Relaxed structures: Fe2Pt3PdNi2

A uniaxial stress strained Fe2Pt3PdNi2 along [001]. Positive strain is tensile. Indices refer to the conventional cell of the ordered crystal (Pmm2). The atoms and the rest of the lattice relaxed, so that the only stress is the imposed one.

Fe2Pt3PdNi2 (Pmm2), spin-polarized, relaxed in PBEsol (VASP):
{"group": "Pmm2", "cell": {"a": 3.725, "b": 3.779, "c": 7.45}, "sites": [["Fe", "1a", 0, 0, 0.0063], ["Fe", "1a", 0, 0, 0.4939], ["Ni", "1b", 0, 0.5, 0.259], ["Ni", "1d", 0.5, 0.5, 0.4941], ["Pd", "1b", 0, 0.5, 0.7385], ["Pt", "1c", 0.5, 0, 0.262], ["Pt", "1c", 0.5, 0, 0.7394], ["Pt", "1d", 0.5, 0.5, 0.0069]]}

Fe2Pt3PdNi2 (Pmm2), -0.8% uniaxial strain along [001], spin-polarized, relaxed in PBEsol (VASP):
{"group": "Pmm2", "cell": {"a": 3.737, "b": 3.79, "c": 7.39}, "sites": [["Fe", "1a", 0, 0, 0.0064], ["Fe", "1a", 0, 0, 0.4939], ["Ni", "1b", 0, 0.5, 0.259], ["Ni", "1d", 0.5, 0.5, 0.494], ["Pd", "1b", 0, 0.5, 0.7384], ["Pt", "1c", 0.5, 0, 0.262], ["Pt", "1c", 0.5, 0, 0.7394], ["Pt", "1d", 0.5, 0.5, 0.0069]]}

Fe2Pt3PdNi2 (Pmm2), -1.6% uniaxial strain along [001], spin-polarized, relaxed in PBEsol (VASP):
{"group": "Pmm2", "cell": {"a": 3.75, "b": 3.802, "c": 7.331}, "sites": [["Fe", "1a", 0, 0, 0.0065], ["Fe", "1a", 0, 0, 0.4938], ["Ni", "1b", 0, 0.5, 0.2592], ["Ni", "1d", 0.5, 0.5, 0.4939], ["Pd", "1b", 0, 0.5, 0.7382], ["Pt", "1c", 0.5, 0, 0.2622], ["Pt", "1c", 0.5, 0, 0.7392], ["Pt", "1d", 0.5, 0.5, 0.0069]]}

Fe2Pt3PdNi2 (Pmm2), -2.4% uniaxial strain along [001], spin-polarized, relaxed in PBEsol (VASP):
{"group": "Pmm2", "cell": {"a": 3.763, "b": 3.814, "c": 7.271}, "sites": [["Fe", "1a", 0, 0, 0.0065], ["Fe", "1a", 0, 0, 0.4938], ["Ni", "1b", 0, 0.5, 0.2593], ["Ni", "1d", 0.5, 0.5, 0.4939], ["Pd", "1b", 0, 0.5, 0.7381], ["Pt", "1c", 0.5, 0, 0.2624], ["Pt", "1c", 0.5, 0, 0.7391], ["Pt", "1d", 0.5, 0.5, 0.007]]}

Fe2Pt3PdNi2 (Pmm2), -2.4% uniaxial strain along [001], other dimensions held, spin-polarized, relaxed in PBEsol (VASP):
{"group": "Pmm2", "cell": {"a": 3.725, "b": 3.78, "c": 7.271}, "sites": [["Fe", "1a", 0, 0, 0.0065], ["Fe", "1a", 0, 0, 0.4937], ["Ni", "1b", 0, 0.5, 0.2595], ["Ni", "1d", 0.5, 0.5, 0.4938], ["Pd", "1b", 0, 0.5, 0.7381], ["Pt", "1c", 0.5, 0, 0.2622], ["Pt", "1c", 0.5, 0, 0.7392], ["Pt", "1d", 0.5, 0.5, 0.0069]]}
